Relaxed structures: BaAu4Bi

The amount of Sr in BaAu4Bi was varied, by putting it in place of one Ba atom in cells of 48 and 24 atoms. In each cell the atoms and the lattice relaxed.

BaAu4Bi (F-43m), relaxed in AM05 (VASP):
{"group": "F-43m", "cell": {"a": 8.104}, "sites": [["Au", "16e", 0.1249, 0.1249, 0.3751], ["Ba", "4a", 0, 0, 0], ["Bi", "4d", 0.25, 0.25, 0.75]]}

BaAu4Bi (F-43m), relaxed in r2SCAN+D3(BJ)-ATM (our DFT code):
{"group": "F-43m", "cell": {"a": 8.18}, "sites": [["Au", "16e", 0.125, 0.125, 0.375], ["Ba", "4a", 0, 0, 0], ["Bi", "4d", 0.25, 0.25, 0.75]]}

BaAu4Bi (F-43m), relaxed in HISS (our DFT code):
{"group": "F-43m", "cell": {"a": 8.207}, "sites": [["Au", "16e", 0.125, 0.125, 0.375], ["Ba", "4a", 0, 0, 0], ["Bi", "4d", 0.25, 0.25, 0.75]]}

Sr substituting for Ba in BaAu4Bi (F-43m), 12.5% Sr, relaxed in r2SCAN (our DFT code):
{"group": "F-43m", "cell": {"a": 16.395}, "sites": [["Au", "16e", 0.1869, 0.1869, 0.1869], ["Au", "16e", 0.1877, 0.1877, 0.6877], ["Au", "48h", 0.0612, 0.0612, 0.1853], ["Au", "48h", 0.0624, 0.0624, 0.6873], ["Ba", "4b", 0, 0, 0.5], ["Ba", "24g", 0.0016, 0.25, 0.75], ["Bi", "16e", 0.1204, 0.1204, 0.8796], ["Bi", "16e", 0.1268, 0.1268, 0.3732], ["Sr", "4a", 0, 0, 0]]}

Sr substituting for Ba in BaAu4Bi (F-43m), 12.5% Sr, relaxed in PBEsol (our DFT code):
{"group": "F-43m", "cell": {"a": 16.182}, "sites": [["Au", "16e", 0.1872, 0.1872, 0.1872], ["Au", "16e", 0.1876, 0.1876, 0.6876], ["Au", "48h", 0.0614, 0.0614, 0.1856], ["Au", "48h", 0.0624, 0.0624, 0.6875], ["Ba", "4b", 0, 0, 0.5], ["Ba", "24g", 0.0009, 0.25, 0.75], ["Bi", "16e", 0.1222, 0.1222, 0.8778], ["Bi", "16e", 0.126, 0.126, 0.374], ["Sr", "4a", 0, 0, 0]]}

Sr substituting for Ba in BaAu4Bi (F-43m), 12.5% Sr, relaxed in r2SCAN+D3(BJ)-ATM (our DFT code):
{"group": "F-43m", "cell": {"a": 16.327}, "sites": [["Au", "16e", 0.187, 0.187, 0.187], ["Au", "16e", 0.1877, 0.1877, 0.6877], ["Au", "48h", 0.0613, 0.0613, 0.1854], ["Au", "48h", 0.0624, 0.0624, 0.6873], ["Ba", "4b", 0, 0, 0.5], ["Ba", "24g", 0.0015, 0.25, 0.75], ["Bi", "16e", 0.1208, 0.1208, 0.8792], ["Bi", "16e", 0.1266, 0.1266, 0.3734], ["Sr", "4a", 0, 0, 0]]}

Sr substituting for Ba in BaAu4Bi (F-43m), 12.5% Sr, relaxed in HSE06 (our DFT code):
{"group": "F-43m", "cell": {"a": 16.396}, "sites": [["Au", "16e", 0.187, 0.187, 0.187], ["Au", "16e", 0.1877, 0.1877, 0.6877], ["Au", "48h", 0.0613, 0.0613, 0.1854], ["Au", "48h", 0.0624, 0.0624, 0.6874], ["Ba", "4b", 0, 0, 0.5], ["Ba", "24g", 0.0013, 0.25, 0.75], ["Bi", "16e", 0.121, 0.121, 0.879], ["Bi", "16e", 0.1264, 0.1264, 0.3736], ["Sr", "4a", 0, 0, 0]]}

Sr substituting for Ba in BaAu4Bi (F-43m), 12.5% Sr, relaxed in HISS (our DFT code):
{"group": "F-43m", "cell": {"a": 16.38}, "sites": [["Au", "16e", 0.187, 0.187, 0.187], ["Au", "16e", 0.1878, 0.1878, 0.6878], ["Au", "48h", 0.0613, 0.0613, 0.1854], ["Au", "48h", 0.0624, 0.0624, 0.6874], ["Ba", "4b", 0, 0, 0.5], ["Ba", "24g", 0.0016, 0.25, 0.75], ["Bi", "16e", 0.1205, 0.1205, 0.8795], ["Bi", "16e", 0.1268, 0.1268, 0.3733], ["Sr", "4a", 0, 0, 0]]}

Sr substituting for Ba in BaAu4Bi (F-43m), 25% Sr, relaxed in r2SCAN (our DFT code):
{"group": "P-43m", "cell": {"a": 8.184}, "sites": [["Au", "4e", 0.3743, 0.3743, 0.6257], ["Au", "12i", 0.1225, 0.1225, 0.6298], ["Ba", "3c", 0, 0.5, 0.5], ["Bi", "4e", 0.2447, 0.2447, 0.2447], ["Sr", "1a", 0, 0, 0]]}

Sr substituting for Ba in BaAu4Bi (F-43m), 25% Sr, relaxed in PBEsol (our DFT code):
{"group": "P-43m", "cell": {"a": 8.08}, "sites": [["Au", "4e", 0.3744, 0.3744, 0.6256], ["Au", "12i", 0.1229, 0.1229, 0.6288], ["Ba", "3c", 0, 0.5, 0.5], ["Bi", "4e", 0.2464, 0.2464, 0.2464], ["Sr", "1a", 0, 0, 0]]}

Sr substituting for Ba in BaAu4Bi (F-43m), 25% Sr, relaxed in AM05 (VASP):
{"group": "P-43m", "cell": {"a": 8.077}, "sites": [["Au", "4e", 0.3744, 0.3744, 0.6256], ["Au", "12i", 0.123, 0.123, 0.6287], ["Ba", "3c", 0, 0.5, 0.5], ["Bi", "4e", 0.2465, 0.2465, 0.2465], ["Sr", "1a", 0, 0, 0]]}

Sr substituting for Ba in BaAu4Bi (F-43m), 25% Sr, relaxed in r2SCAN+D3(BJ)-ATM (our DFT code):
{"group": "P-43m", "cell": {"a": 8.149}, "sites": [["Au", "4e", 0.3744, 0.3744, 0.6256], ["Au", "12i", 0.1226, 0.1226, 0.6296], ["Ba", "3c", 0, 0.5, 0.5], ["Bi", "4e", 0.2448, 0.2448, 0.2448], ["Sr", "1a", 0, 0, 0]]}

Sr substituting for Ba in BaAu4Bi (F-43m), 25% Sr, relaxed in HSE06 (our DFT code):
{"group": "P-43m", "cell": {"a": 8.184}, "sites": [["Au", "4e", 0.3742, 0.3742, 0.6258], ["Au", "12i", 0.1227, 0.1227, 0.6295], ["Ba", "3c", 0, 0.5, 0.5], ["Bi", "4e", 0.2455, 0.2455, 0.2455], ["Sr", "1a", 0, 0, 0]]}

Sr substituting for Ba in BaAu4Bi (F-43m), 25% Sr, relaxed in HISS (our DFT code):
{"group": "P-43m", "cell": {"a": 8.176}, "sites": [["Au", "4e", 0.3743, 0.3743, 0.6257], ["Au", "12i", 0.1227, 0.1227, 0.6295], ["Ba", "3c", 0, 0.5, 0.5], ["Bi", "4e", 0.2448, 0.2448, 0.2448], ["Sr", "1a", 0, 0, 0]]}
